Monoclinic CaMg2WO6 from first principles

This crystal was modelled from Ca3WO6 (P21/c) by replacing 66.7% of the Ca by Mg in an ordered pattern.

Method
The geometry is from r2SCAN (VASP, 520 eV cutoff) under symmetry constraints. Single-point runs followed with the hybrid HSE06@PBE (GPAW). Values from PBEsol (VASP) follow a separate relaxation.

Computing times, on virtual CPUs of a shared Intel Xeon server
Method | k-points | One run
r2SCAN (VASP) | 5×4×3 | not given
r2SCAN (GPAW) | 5×4×3 | 22 min on 8 CPUs
PBEsol (VASP) | 5×4×3 | not given
SCAN (VASP) | 5×4×3 | not given
HSE06@PBE (GPAW) | 3×2×2 | 4.5 min on 6 CPUs
One run is the wall time to compute the 20-atom cell from scratch, at fixed geometry with those k-points, plus any analysis of its bands, orbitals and charges, which differs between methods.

Spin-orbit coupling is left out of the properties listed below, though the crystal holds W.

Structure
{"space_group": "P21/c (No. 14)", "abc_angstrom": [5.344, 5.486, 9.501], "angles": [90, 124.07, 90], "sites": [["O", "4e", 0.3444, 0.371, 0.2169], ["O", "4e", 0.017, 0.2897, 0.3908], ["O", "4e", 0.719, 0.3561, 0.0369], ["Ca", "2b", 0.5, 0, 0], ["Mg", "4e", 0.3021, 0.0238, 0.2812], ["W", "2c", 0, 0, 0.5]]}

Ca has 6 O at 2.20 to 2.46 Å; Mg has 5 O at 2.02 to 2.29 Å; W has 6 O at 1.90 to 1.97 Å.

Stability
At 0 K, the machine-learned potential MACE-MPA-0 finds no imaginary vibration in a supercell of 80 atoms. Its r2SCAN energy of mixing from Ca3WO6 and Mg3WO6 in the P21/c structure is +53 meV/atom.

Properties
Property | r2SCAN | HSE06@PBE | PBEsol
Band gap (eV) | 3.42 | 4.88 | 2.98
Formation energy (eV/atom) | −2.813 | n/a | −2.646
Volume per atom (Å³) | 11.54 | n/a | 11.46
Harmonic-mean electron mass (m_e) | 1.064 | n/a | 0.957

In r2SCAN the gap is indirect; the valence edge is mainly O p; the conduction edge is mainly W d.